Relaxed structures: Sr2Ag3GaSn4

In Sr2Ag3GaSn4, every Ag atom was replaced by Mg, Cu, Zn or Cd. Each began in the structure of Sr2Ag3GaSn4, and the atoms and the lattice relaxed within its symmetry.

Sr2Ag3GaSn4 (P-4m2), relaxed in PBEsol (VASP):
{"group": "P-4m2", "cell": {"a": 4.561, "c": 11.871}, "sites": [["Ag", "1a", 0, 0, 0], ["Ag", "2g", 0, 0.5, 0.3589], ["Ga", "1b", 0.5, 0.5, 0], ["Sn", "1c", 0.5, 0.5, 0.5], ["Sn", "1d", 0, 0, 0.5], ["Sn", "2g", 0, 0.5, 0.1338], ["Sr", "2g", 0, 0.5, 0.7559]]}

Sr2Mg3GaSn4 (P-4m2), relaxed in PBEsol (VASP):
{"group": "P-4m2", "cell": {"a": 4.809, "c": 11.695}, "sites": [["Ga", "1b", 0.5, 0.5, 0], ["Mg", "1a", 0, 0, 0], ["Mg", "2g", 0, 0.5, 0.3661], ["Sn", "1c", 0.5, 0.5, 0.5], ["Sn", "1d", 0, 0, 0.5], ["Sn", "2g", 0, 0.5, 0.1316], ["Sr", "2g", 0, 0.5, 0.7469]]}

Sr2Cu3GaSn4 (P-4m2), unstable to distortion according to a learned potential, relaxed in PBEsol (VASP):
{"group": "P-4m2", "cell": {"a": 4.472, "c": 11.083}, "sites": [["Cu", "1a", 0, 0, 0], ["Cu", "2g", 0, 0.5, 0.3676], ["Ga", "1b", 0.5, 0.5, 0], ["Sn", "1c", 0.5, 0.5, 0.5], ["Sn", "1d", 0, 0, 0.5], ["Sn", "2g", 0, 0.5, 0.1371], ["Sr", "2g", 0, 0.5, 0.7529]]}

Sr2Zn3GaSn4 (P-4m2), relaxed in PBEsol (VASP):
{"group": "P-4m2", "cell": {"a": 4.694, "c": 11.002}, "sites": [["Ga", "1b", 0.5, 0.5, 0], ["Sn", "1c", 0.5, 0.5, 0.5], ["Sn", "1d", 0, 0, 0.5], ["Sn", "2g", 0, 0.5, 0.1308], ["Sr", "2g", 0, 0.5, 0.7537], ["Zn", "1a", 0, 0, 0], ["Zn", "2g", 0, 0.5, 0.3667]]}

Sr2Cd3GaSn4 (P-4m2), relaxed in PBEsol (VASP):
{"group": "P-4m2", "cell": {"a": 4.844, "c": 11.629}, "sites": [["Cd", "1a", 0, 0, 0], ["Cd", "2g", 0, 0.5, 0.3625], ["Ga", "1b", 0.5, 0.5, 0], ["Sn", "1c", 0.5, 0.5, 0.5], ["Sn", "1d", 0, 0, 0.5], ["Sn", "2g", 0, 0.5, 0.1277], ["Sr", "2g", 0, 0.5, 0.7528]]}

Sr2Cu3GaSn4 (P-4m2), held on the lattice of Sr2Ag3GaSn4, relaxed in r2SCAN (VASP):
{"group": "P-4m2", "cell": {"a": 4.595, "c": 12.034}, "sites": [["Cu", "1a", 0, 0, 0], ["Cu", "2g", 0, 0.5, 0.3661], ["Ga", "1b", 0.5, 0.5, 0], ["Sn", "1c", 0.5, 0.5, 0.5], ["Sn", "1d", 0, 0, 0.5], ["Sn", "2g", 0, 0.5, 0.1361], ["Sr", "2g", 0, 0.5, 0.7495]]}

Sr2Cu3GaSn4 (P-4m2), held on the lattice of Sr2Ag3GaSn4, relaxed in PBEsol (VASP):
{"group": "P-4m2", "cell": {"a": 4.561, "c": 11.868}, "sites": [["Cu", "1a", 0, 0, 0], ["Cu", "2g", 0, 0.5, 0.3658], ["Ga", "1b", 0.5, 0.5, 0], ["Sn", "1c", 0.5, 0.5, 0.5], ["Sn", "1d", 0, 0, 0.5], ["Sn", "2g", 0, 0.5, 0.1366], ["Sr", "2g", 0, 0.5, 0.7512]]}
